Relaxed structures: VOCl

The amount of Se in strained VOCl was varied, by putting it in place of one Cl atom in cells of 24 and 12 atoms. In each cell the atoms and the lattice normal to the strained plane relaxed.

VOCl (Pmmn), under +1.5% of biaxial strain in the (001) plane, spin-polarized, relaxed in rVV10:
{"group": "Pmmn", "origin": 2, "cell": {"a": 3.429, "b": 3.79, "c": 7.696}, "sites": [["Cl", "2a", 0.25, 0.25, 0.6646], ["O", "2a", 0.25, 0.25, 0.048], ["V", "2b", 0.25, 0.75, 0.1198]]}

Se substituting for Cl in VOCl (Pmmn), under +1.5% of biaxial strain in the (001) plane, 12.5% Se, spin-polarized, relaxed in rVV10:
{"group": "Fmm2", "cell": {"a": 7.579, "b": 13.714, "c": 15.507}, "sites": [["Cl", "4a", 0, 0, 0.5363], ["Cl", "8c", 0, 0.2486, 0.5355], ["Cl", "16e", 0.2339, 0.1253, 0.7099], ["O", "4a", 0, 0, 0.3471], ["O", "4a", 0, 0, 0.8535], ["O", "8c", 0, 0.2338, 0.3369], ["O", "16e", 0.2392, 0.1267, 0.902], ["Se", "4a", 0, 0, 0.0607], ["V", "8b", 0.25, 0.25, 0.3192], ["V", "8c", 0, 0.1116, 0.9445], ["V", "8c", 0, 0.1246, 0.4267], ["V", "8d", 0.2478, 0, 0.8146]]}

Se substituting for Cl in VOCl (Pmmn), under +1.5% of biaxial strain in the (001) plane, 25% Se, spin-polarized, relaxed in rVV10:
12
Lattice="3.4286 -3.7895 0 3.4286 3.7895 0 -3.4286 0 7.8446" pbc="T T T"
O 1.714 -1.895 0.405
O 1.714 1.895 0.715
V 5.143 -0.086 0.881
V 1.714 0.086 0.881
Cl 0 0 2.566
Cl 3.429 0 2.566
Se 1.714 1.895 5.015
Cl 1.714 -1.895 5.423
V -0.234 -1.895 6.858
V 0.234 1.895 6.858
O 0 0 7.45
O 3.429 0 7.45
